Computed properties of Mn2OTe (Pmm2)

Mn2OTe was derived from Mn2OSe (C2; itself made from CuO by substitution) by replacing Se by Te.

We optimised the atoms and lattice with plane-wave PBEsol in VASP, keeping the symmetry. For comparison we relaxed it with the machine-learned potential PET-OMat-S.

Computing times, on virtual CPUs of a shared server
Method | k-points | One run
PBEsol (VASP) | 12×12×12 | 3.3 min on 4 CPUs
PET-OMat-S | n/a | under 1 s on 1 CPU
One run is the wall time to compute the 4-atom cell from scratch, at fixed geometry with those k-points, plus any analysis of its bands, orbitals and charges, which differs between methods.

To within 0.02 Å, the relaxed crystal has the higher symmetry P-4m2. In a test of crystals so near a higher symmetry, about one in twenty had stopped over 1 meV per atom short of its minimum. The density of states is a broadened average over interpolated bands, and can be 20% or more from the value at the Fermi level itself. The orbitals' densities at the program's own Fermi level add up to more than the PBEsol density of states. Two such values in three are over 10% too low, and some by half. The formation energy's elemental references include antiferromagnetic fcc Mn. The Fermi velocity is from interpolated bands, which at times puts it 10 to 20% too low. Bulk Mn2OTe was computed with one antiparallel order, which can lower its symmetry. At its relaxed geometry under PBEsol, the parallel order ends about 350 meV per magnetic atom higher, and no other order was tried.

{"space_group": "Pmm2 (No. 25)", "abc_angstrom": [3.722, 3.724, 4.895], "angles": [90, 90, 90], "sites": [["O", "1a", 0, 0, 0.4998], ["Mn", "1c", 0.5, 0, 0.6132], ["Mn", "1b", 0, 0.5, 0.387], ["Te", "1d", 0.5, 0.5, 0]]}

Formation energy (eV/atom): PBEsol gives −0.714
Volume per atom (Å³): PBEsol gives 16.96, PET-OMat-S gives 21.13
Bulk modulus (GPa): PET-OMat-S gives 61
Density of states at E_F (states/eV per atom): PBEsol gives 0.26
Mean Fermi velocity (10⁵ m/s): PBEsol gives 3.1

It has no band gap in PBEsol, and the states at the Fermi level are mainly Mn d.

At 0 K, PET-OMat-S finds no imaginary vibration in a supercell of 16 atoms.